Tetragonal HfTiCrIr from first principles

HfTiCrIr was derived from Hf2CrPt (P4/mmm) by replacing Pt by Ir, then replacing 50% of the Hf by Ti in an ordered pattern.

Method
Our DFT code relaxed the cell in r2SCAN, with our DFT code's soft PAW datasets, plane waves to 500 eV, Gaussian smearing of 0.1 eV. That geometry also served for PBEsol+SOC (VASP). A copy was also relaxed with PBEsol (our DFT code).

Computing times, on virtual CPUs of a shared AMD EPYC server
Method | k-points | One run
r2SCAN (our DFT code) | 9×9×9 | 1.7 min on 2 CPUs
PBEsol (our DFT code) | 9×9×9 | 91 s on 1 CPU
PBEsol+SOC (VASP) | 9×9×9 | not given
r2SCAN (our DFT code, second run) | 9×9×9 | 94 s on 1 CPU
PBEsol+DMFT (w2dynamics) | 8×8×8 | not given
One run is the wall time to compute the 8-atom cell from scratch, at fixed geometry with those k-points, plus any analysis of its bands, orbitals and charges, which differs between methods. DMFT's k-points and times are for primitive cells, which can have fewer atoms, and one run covers its bands and all the iterations of its loop.

r2SCAN tends to overstate a metal's moments. The spins were started parallel, and another order may lie lower.

Properties
Property | Method and value
Formation energy (eV/atom) | PBEsol gives −0.449
Spin moment per atom (μB) | PBEsol gives 0.12, PBEsol+SOC gives 0.19
Volume per atom (Å³) | PBEsol gives 15.19
Bulk modulus (GPa) | PBEsol gives 184

The hybrid HSE12s in our DFT code has no result, as its electronic state failed the program's own checks. The hybrid HSE06 in our DFT code has no result, as its electronic state failed the program's own checks. Dynamical mean-field theory (PBEsol+DMFT in w2dynamics; U = 4.5 eV and J = 0.7 eV on Cr d; U = 3.7 eV and J = 0.57 eV on Ti d) describes the paramagnet at 600 K. Such results depend on U and J. The paramagnet is a Fermi liquid. It has a mass enhancement of 1.5 and unscreened d moments of up to 0.7 μB.

Stability
At 0 K, the machine-learned potential MACE-MPA-0 finds no imaginary vibration in a supercell of 32 atoms. Its r2SCAN energy of mixing from Hf2CrIr and Ti2CrIr in the P4/mmm structure is +10 meV/atom.

Structure
data_HfTiCrIr
_symmetry_space_group_name_H-M 'I4/mmm'
_symmetry_Int_Tables_number 139
_cell_length_a 4.442
_cell_length_b 4.442
_cell_length_c 12.796
_cell_angle_alpha 90
_cell_angle_beta 90
_cell_angle_gamma 90
loop_
_atom_site_label
_atom_site_fract_x
_atom_site_fract_y
_atom_site_fract_z
Cr1 0 0.5 0.25
Hf1 0 0 0.1286
Ti1 0 0 0.373
Ir1 0 0.5 0